Relaxed structures: Y2GeO5

In Y2GeO5, one Ge atom in 4 was replaced by Zn, As or Se. All runs used one cell of 32 atoms, in which the atoms and the lattice relaxed.

Y2GeO5 (C2/c), relaxed in HSE06:
{"group": "C2/c", "cell": {"a": 14.818, "b": 6.86, "c": 10.518, "beta": 121.75}, "sites": [["Ge", "8f", 0.1847, 0.4059, 0.3067], ["O", "8f", 0.0151, 0.0946, 0.8948], ["O", "8f", 0.0853, 0.4863, 0.1302], ["O", "8f", 0.1194, 0.2064, 0.33], ["O", "8f", 0.1962, 0.155, 0.6777], ["O", "8f", 0.205, 0.4202, 0.9394], ["Y", "8f", 0.0364, 0.2418, 0.4692], ["Y", "8f", 0.1388, 0.1216, 0.8397]]}

Zn substituting for Ge in Y2GeO5 (C2/c), 1 in 4, spin-polarized, relaxed in HSE06:
32
Lattice="-0.0086 -6.8057 0.1027 -7.5357 3.3942 -0.0507 -1.9271 -3.2719 -8.7511" pbc="T T T"
Y -2.694 -8.404 -8.313
O -5.401 -6.142 -8.193
O -2.734 -3.908 -7.908
Y -4.892 -4.109 -7.34
O -4.693 -1.876 -7.308
O -7.492 -0.999 -7.292
O -1.885 -6.509 -7.183
Ge -5.834 -7.34 -7.003
O -2.102 -1.974 -6.111
Zn -8.244 -4.137 -5.973
O -6.472 -4.328 -5.864
Y -1.783 -4.431 -5.845
O -5.346 -6.863 -5.404
O -3.824 -3.984 -5.27
O -1.588 -6.374 -4.67
Y -3.949 -1.665 -4.685
Y -5.375 -4.971 -4.06
O -8.223 -0.576 -3.923
O -5.529 -2.667 -3.443
O -4.173 0.09 -3.23
Y -7.686 -2.551 -2.937
O -7.435 1.995 -2.888
O -2.701 -2.295 -2.766
Ge -1.034 -2.764 -2.657
Ge -3.632 0.706 -1.698
O -1.95 -5.728 -1.46
O -4.734 -4.71 -1.496
Y -4.531 -2.463 -1.414
O -0.433 -3.321 -1.094
O -6.702 -2.69 -0.878
O -4.157 -0.437 -0.486
Y -6.768 1.902 -0.443

Zn substituting for Ge in Y2GeO5 (C2/c), 1 in 4, spin-polarized, relaxed in PBEsol:
32
Lattice="0.03 -6.7153 0.0308 -7.5192 3.3913 -0.0522 -1.943 -3.3091 -8.6916" pbc="T T T"
Y -2.618 -8.374 -8.301
O -5.359 -6.1 -8.298
O -2.774 -3.99 -7.894
Y -4.895 -4.151 -7.267
O -1.826 -6.445 -7.249
O -4.645 -1.91 -7.176
O -7.458 -1.033 -7.226
Ge -5.763 -7.268 -7.053
O -2.041 -2.126 -6.112
Zn -8.306 -4.033 -6
Y -1.792 -4.455 -5.833
O -6.541 -4.258 -5.782
O -5.172 -6.626 -5.523
O -3.824 -3.951 -5.243
Y -3.85 -1.626 -4.735
O -1.675 -6.402 -4.611
Y -5.341 -4.907 -3.999
O -8.138 -0.549 -4.001
O -5.522 -2.604 -3.534
O -4.282 -0.05 -3.082
Y -7.677 -2.511 -2.988
O -2.685 -2.292 -2.814
O -7.393 1.986 -2.844
Ge -1.02 -2.773 -2.699
O -4.697 -4.57 -1.625
Ge -3.652 0.731 -1.63
O -1.918 -5.671 -1.487
Y -4.549 -2.293 -1.51
O -0.376 -3.381 -1.164
O -6.656 -2.66 -0.933
O -4.259 -0.325 -0.357
Y -6.723 1.81 -0.417

Zn substituting for Ge in Y2GeO5 (C2/c), 1 in 4, spin-polarized, relaxed in r2SCAN:
32
Lattice="0.0165 -6.7638 0.0439 -7.5349 3.4007 -0.0432 -1.9372 -3.3201 -8.7394" pbc="T T T"
Y -2.641 -8.427 -8.346
O -5.378 -6.148 -8.296
O -2.767 -3.998 -7.936
O -1.831 -6.497 -7.252
Y -4.897 -4.164 -7.315
O -7.46 -1.034 -7.259
O -4.664 -1.911 -7.228
Ge -5.783 -7.321 -7.067
O -2.047 -2.111 -6.135
Zn -8.316 -4.099 -6.002
Y -1.785 -4.457 -5.858
O -6.551 -4.29 -5.826
O -5.226 -6.708 -5.525
O -3.829 -3.984 -5.267
O -1.678 -6.437 -4.657
Y -3.874 -1.64 -4.739
Y -5.357 -4.949 -4.024
O -8.172 -0.559 -3.976
O -5.534 -2.633 -3.528
O -4.264 -0.024 -3.114
Y -7.693 -2.54 -2.985
O -7.418 1.983 -2.862
O -2.677 -2.306 -2.809
Ge -1.017 -2.784 -2.694
Ge -3.658 0.726 -1.65
O -4.707 -4.626 -1.605
O -1.945 -5.715 -1.496
Y -4.548 -2.343 -1.494
O -0.397 -3.378 -1.152
O -6.676 -2.682 -0.921
O -4.245 -0.344 -0.39
Y -6.738 1.833 -0.414

As substituting for Ge in Y2GeO5 (C2/c), 1 in 4, spin-polarized, relaxed in HSE06:
32
Lattice="-0.114 -6.8055 0.0463 -7.4975 3.2786 -0.0253 -1.9847 -3.3754 -8.8125" pbc="T T T"
Y -2.795 -8.559 -8.433
O -5.556 -6.259 -8.219
O -2.804 -4.108 -7.92
O -8.859 -3.673 -7.591
Y -4.951 -4.227 -7.431
O -4.745 -1.992 -7.343
O -7.563 -1.097 -7.299
Ge -6.006 -7.48 -7.064
As -8.367 -4.343 -6.064
O -2.253 -2.004 -6.041
O -6.587 -4.091 -5.915
Y -1.841 -4.295 -5.836
O -5.57 -6.934 -5.467
O -3.952 -4.121 -5.318
O -1.409 -6.391 -4.943
Y -4.097 -1.787 -4.688
Y -5.486 -5.058 -4.089
O -8.287 -0.706 -3.888
O -5.615 -2.779 -3.427
O -4.073 0.075 -3.339
Y -7.784 -2.707 -2.975
O -7.462 1.835 -2.902
O -2.823 -2.358 -2.789
Ge -1.139 -2.769 -2.664
Ge -3.602 0.601 -1.747
O -2.042 -5.799 -1.506
O -4.846 -4.849 -1.547
Y -4.642 -2.605 -1.379
O -0.597 -3.336 -1.096
O -6.793 -2.89 -0.894
O -4.136 -0.551 -0.559
Y -6.745 1.624 -0.34

As substituting for Ge in Y2GeO5 (C2/c), 1 in 4, spin-polarized, relaxed in PBEsol:
32
Lattice="-0.1316 -6.7492 0.0714 -7.4945 3.2319 -0.0633 -2.0251 -3.3188 -8.7242" pbc="T T T"
Y -2.855 -8.461 -8.306
O -5.551 -6.212 -8.185
O -2.857 -4.056 -7.885
O -9.032 -3.507 -7.469
Y -4.98 -4.198 -7.353
O -7.591 -1.086 -7.289
O -4.745 -1.973 -7.216
Ge -6.054 -7.399 -6.996
As -8.415 -4.312 -6.013
O -2.247 -2.047 -5.997
Y -1.884 -4.349 -5.821
O -6.62 -4.024 -5.84
O -5.612 -6.833 -5.398
O -3.98 -4.101 -5.273
O -1.489 -6.376 -4.773
Y -4.112 -1.778 -4.69
Y -5.512 -5.006 -4.018
O -8.29 -0.693 -3.968
O -5.633 -2.734 -3.41
O -4.108 0.038 -3.318
Y -7.791 -2.637 -2.94
O -7.449 1.84 -2.874
O -2.843 -2.322 -2.761
Ge -1.148 -2.731 -2.669
Ge -3.609 0.591 -1.733
O -4.873 -4.782 -1.574
O -2.062 -5.753 -1.448
Y -4.664 -2.555 -1.381
O -0.543 -3.384 -1.137
O -6.794 -2.868 -0.875
O -4.209 -0.509 -0.503
Y -6.738 1.588 -0.418

As substituting for Ge in Y2GeO5 (C2/c), 1 in 4, spin-polarized, relaxed in r2SCAN:
32
Lattice="-0.1301 -6.7816 0.0615 -7.5044 3.2494 -0.0457 -2.0116 -3.3479 -8.7845" pbc="T T T"
Y -2.84 -8.514 -8.38
O -5.556 -6.251 -8.227
O -2.844 -4.098 -7.929
O -8.976 -3.58 -7.52
Y -4.982 -4.222 -7.4
O -4.752 -1.984 -7.278
O -7.575 -1.095 -7.313
Ge -6.041 -7.444 -7.048
As -8.409 -4.345 -6.044
O -2.247 -2.04 -6.039
Y -1.866 -4.351 -5.85
O -6.631 -4.029 -5.881
O -5.6 -6.867 -5.46
O -3.972 -4.12 -5.302
O -1.481 -6.42 -4.846
Y -4.105 -1.78 -4.705
Y -5.515 -5.036 -4.055
O -8.299 -0.701 -3.95
O -5.638 -2.75 -3.43
O -4.115 0.038 -3.313
Y -7.808 -2.674 -2.956
O -7.462 1.827 -2.887
O -2.825 -2.341 -2.775
Ge -1.139 -2.754 -2.678
Ge -3.62 0.597 -1.737
O -4.865 -4.81 -1.574
O -2.076 -5.792 -1.473
Y -4.663 -2.569 -1.388
O -0.559 -3.388 -1.141
O -6.803 -2.888 -0.879
O -4.208 -0.507 -0.517
Y -6.738 1.586 -0.387

Se substituting for Ge in Y2GeO5 (C2/c), 1 in 4, relaxed in HSE06:
32
Lattice="-0.1929 -6.8065 0.0767 -7.5491 3.1929 -0.0413 -2.0505 -3.3589 -8.7212" pbc="T T T"
Y -2.94 -8.581 -8.23
O -5.789 -6.251 -8.074
O -2.893 -4.152 -7.871
O -8.837 -3.886 -7.478
Y -5.036 -4.242 -7.389
O -4.901 -2.007 -7.33
O -7.715 -1.126 -7.243
Ge -6.236 -7.514 -6.96
O -2.492 -2.058 -6.027
Se -8.331 -4.448 -5.949
O -6.665 -3.953 -5.87
Y -1.954 -4.206 -5.772
O -5.814 -6.971 -5.356
O -4.075 -4.212 -5.278
O -1.416 -6.399 -4.922
Y -4.186 -1.814 -4.668
Y -5.57 -5.091 -4.014
O -8.428 -0.794 -3.831
O -5.722 -2.821 -3.367
O -4.027 0.073 -3.376
Y -7.896 -2.764 -2.9
O -7.55 1.751 -2.864
O -2.895 -2.388 -2.72
Ge -1.199 -2.762 -2.588
Ge -3.595 0.566 -1.76
O -4.945 -4.896 -1.554
O -2.124 -5.826 -1.444
Y -4.751 -2.644 -1.347
O -0.625 -3.337 -1.026
O -6.914 -2.981 -0.854
O -4.185 -0.584 -0.598
Y -6.78 1.565 -0.39

Se substituting for Ge in Y2GeO5 (C2/c), 1 in 4, relaxed in PBEsol:
32
Lattice="-0.2034 -6.7549 0.0798 -7.5393 3.1566 -0.0632 -2.0779 -3.331 -8.6668" pbc="T T T"
Y -2.969 -8.52 -8.177
O -5.789 -6.218 -8.065
O -2.919 -4.136 -7.837
O -8.898 -3.832 -7.457
Y -5.059 -4.224 -7.34
O -4.875 -1.999 -7.228
O -7.734 -1.141 -7.229
Ge -6.264 -7.461 -6.923
O -2.457 -2.061 -5.987
Se -8.365 -4.459 -5.926
Y -1.979 -4.237 -5.753
O -6.672 -3.908 -5.829
O -5.847 -6.894 -5.316
O -4.09 -4.172 -5.248
O -1.479 -6.378 -4.837
Y -4.203 -1.808 -4.676
Y -5.595 -5.044 -3.984
O -8.429 -0.791 -3.877
O -5.735 -2.779 -3.364
O -4.037 0.057 -3.38
Y -7.898 -2.731 -2.899
O -7.529 1.741 -2.859
O -2.92 -2.352 -2.704
Ge -1.215 -2.733 -2.588
Ge -3.594 0.559 -1.76
O -4.961 -4.838 -1.58
O -2.127 -5.784 -1.42
Y -4.774 -2.602 -1.352
O -0.607 -3.356 -1.042
O -6.913 -2.976 -0.859
O -4.234 -0.549 -0.561
Y -6.758 1.514 -0.425

Se substituting for Ge in Y2GeO5 (C2/c), 1 in 4, relaxed in r2SCAN:
32
Lattice="-0.2084 -6.7865 0.0812 -7.5569 3.1664 -0.0556 -2.076 -3.347 -8.7143" pbc="T T T"
Y -2.979 -8.556 -8.219
O -5.806 -6.253 -8.093
O -2.921 -4.166 -7.882
O -8.904 -3.851 -7.476
Y -5.065 -4.245 -7.384
O -4.904 -2.008 -7.287
O -7.732 -1.143 -7.257
Ge -6.274 -7.498 -6.959
Se -8.366 -4.462 -5.956
O -2.483 -2.07 -6.026
O -6.698 -3.917 -5.867
Y -1.973 -4.239 -5.781
O -5.857 -6.93 -5.36
O -4.099 -4.204 -5.274
O -1.469 -6.411 -4.877
Y -4.207 -1.815 -4.689
Y -5.608 -5.076 -4.005
O -8.45 -0.795 -3.874
O -5.751 -2.799 -3.375
O -4.05 0.052 -3.374
Y -7.925 -2.751 -2.897
O -7.553 1.734 -2.866
O -2.906 -2.37 -2.709
Ge -1.208 -2.747 -2.6
Ge -3.611 0.559 -1.762
O -4.965 -4.87 -1.577
O -2.154 -5.825 -1.426
Y -4.78 -2.622 -1.354
O -0.61 -3.375 -1.06
O -6.932 -2.993 -0.85
O -4.246 -0.551 -0.574
Y -6.767 1.508 -0.411
